Trigonal Ca4Pt3Ag from first principles

The starting structure is a calculated one from the Alexandria database (agm005918548).

Method
We optimised the atoms and lattice with plane-wave r2SCAN in our DFT code, keeping the symmetry. For comparison we relaxed it with PBEsol (our DFT code) and the machine-learned potential MACE-MPA-0.

Computing times, on virtual CPUs of a shared AMD EPYC server
Method | k-points | One run
r2SCAN (our DFT code) | 9×9×9 | 1.8 min on 1 CPU
r2SCAN (VASP) | 9×9×9 | not given
PBEsol (our DFT code) | 9×9×9 | 75 s on 1 CPU
r2SCAN+SOC (our DFT code) | 9×9×9 | 98 s on 2 CPUs
HSE06 (our DFT code) | 9×9×9 | 44 s on 16 CPUs
MACE-MPA-0 | n/a | under 1 s on 1 CPU
One run is the wall time to compute the 8-atom cell from scratch, at fixed geometry with those k-points, plus any analysis of its bands, orbitals and charges, which differs between methods.

The density of states is a broadened average over interpolated bands, and can be 20% or more from the value at the Fermi level itself.

Structure
Trigonal, R-3m (No. 166, hexagonal axes), with a = 4.966 Å, c = 24.348 Å
Ca 6c (0, 0, 0.1211), 6c (0, 0, 0.3712)
Ag 3b (0, 0, 1/2)
Pt 3a (0, 0, 0), 6c (0, 0, 0.2465)

Stability
At 0 K, PBEsol finds no imaginary vibration at the zone centre.

Properties
Formation energy (eV/atom): r2SCAN gives −0.804, PBEsol gives −0.699, MACE-MPA-0 gives −0.766
Volume per atom (Å³): r2SCAN gives 21.67, PBEsol gives 21.02, MACE-MPA-0 gives 22.02
Bulk modulus (GPa): PBEsol gives 70, MACE-MPA-0 gives 62
Density of states at E_F (states/eV per atom): r2SCAN gives 0.24, PBEsol gives 0.26
Shear modulus (GPa): PBEsol gives 30, MACE-MPA-0 gives 25
Debye temperature from elasticity (K): PBEsol gives 229, MACE-MPA-0 gives 208
Highest phonon at Γ (cm⁻¹): PBEsol gives 226, MACE-MPA-0 gives 207

It has no band gap in r2SCAN. It has none in HSE06 either.